Relaxed structures: BaSrCaFeO6

In BaSrCaFeO6, every O atom was replaced by S or Se. Each began in the structure of BaSrCaFeO6, and the atoms and the lattice relaxed within its symmetry.

BaSrCaFeO6 (F-43m), spin-polarized, relaxed in mBEEF (VASP):
{"group": "F-43m", "cell": {"a": 8.204}, "sites": [["Ba", "4a", 0, 0, 0], ["Ca", "4c", 0.25, 0.25, 0.25], ["Fe", "4d", 0.25, 0.25, 0.75], ["O", "24g", 0.026, 0.25, 0.75], ["Sr", "4b", 0, 0, 0.5]]}

BaSrCaFeO6 (F-43m), spin-polarized, relaxed in HSE06 (our DFT code):
{"group": "F-43m", "cell": {"a": 8.13}, "sites": [["Ba", "4a", 0, 0, 0], ["Ca", "4c", 0.25, 0.25, 0.25], ["Fe", "4d", 0.25, 0.25, 0.75], ["O", "24g", 0.0256, 0.25, 0.75], ["Sr", "4b", 0, 0, 0.5]]}

BaSrCaFeS6 (F-43m), spin-polarized, unstable to distortion according to a learned potential, relaxed in PBEsol (our DFT code):
{"group": "F-43m", "cell": {"a": 9.638}, "sites": [["Ba", "4a", 0, 0, 0], ["Ca", "4c", 0.25, 0.25, 0.25], ["Fe", "4d", 0.25, 0.25, 0.75], ["S", "24g", 0.0194, 0.25, 0.75], ["Sr", "4b", 0, 0, 0.5]]}

BaSrCaFeS6 (F-43m), spin-polarized, unstable to distortion according to a learned potential, relaxed in mBEEF (VASP):
{"group": "F-43m", "cell": {"a": 9.872}, "sites": [["Ba", "4a", 0, 0, 0], ["Ca", "4c", 0.25, 0.25, 0.25], ["Fe", "4d", 0.25, 0.25, 0.75], ["S", "24g", 0.0209, 0.25, 0.75], ["Sr", "4b", 0, 0, 0.5]]}

BaSrCaFeS6 (F-43m), spin-polarized, unstable to distortion according to a learned potential, relaxed in HSE06 (our DFT code):
{"group": "F-43m", "cell": {"a": 9.817}, "sites": [["Ba", "4a", 0, 0, 0], ["Ca", "4c", 0.25, 0.25, 0.25], ["Fe", "4d", 0.25, 0.25, 0.75], ["S", "24g", 0.0192, 0.25, 0.75], ["Sr", "4b", 0, 0, 0.5]]}

BaSrCaFeSe6 (F-43m), spin-polarized, unstable to distortion according to a learned potential, relaxed in PBEsol (our DFT code):
{"group": "F-43m", "cell": {"a": 10.092}, "sites": [["Ba", "4a", 0, 0, 0], ["Ca", "4c", 0.25, 0.25, 0.25], ["Fe", "4d", 0.25, 0.25, 0.75], ["Se", "24g", 0.018, 0.25, 0.75], ["Sr", "4b", 0, 0, 0.5]]}

BaSrCaFeSe6 (F-43m), spin-polarized, unstable to distortion according to a learned potential, relaxed in mBEEF (VASP):
{"group": "F-43m", "cell": {"a": 10.344}, "sites": [["Ba", "4a", 0, 0, 0], ["Ca", "4c", 0.25, 0.25, 0.25], ["Fe", "4d", 0.25, 0.25, 0.75], ["Se", "24g", 0.019, 0.25, 0.75], ["Sr", "4b", 0, 0, 0.5]]}

BaSrCaFeSe6 (F-43m), spin-polarized, unstable to distortion according to a learned potential, relaxed in HSE06 (our DFT code):
{"group": "F-43m", "cell": {"a": 10.342}, "sites": [["Ba", "4a", 0, 0, 0], ["Ca", "4c", 0.25, 0.25, 0.25], ["Fe", "4d", 0.25, 0.25, 0.75], ["Se", "24g", 0.0156, 0.25, 0.75], ["Sr", "4b", 0, 0, 0.5]]}
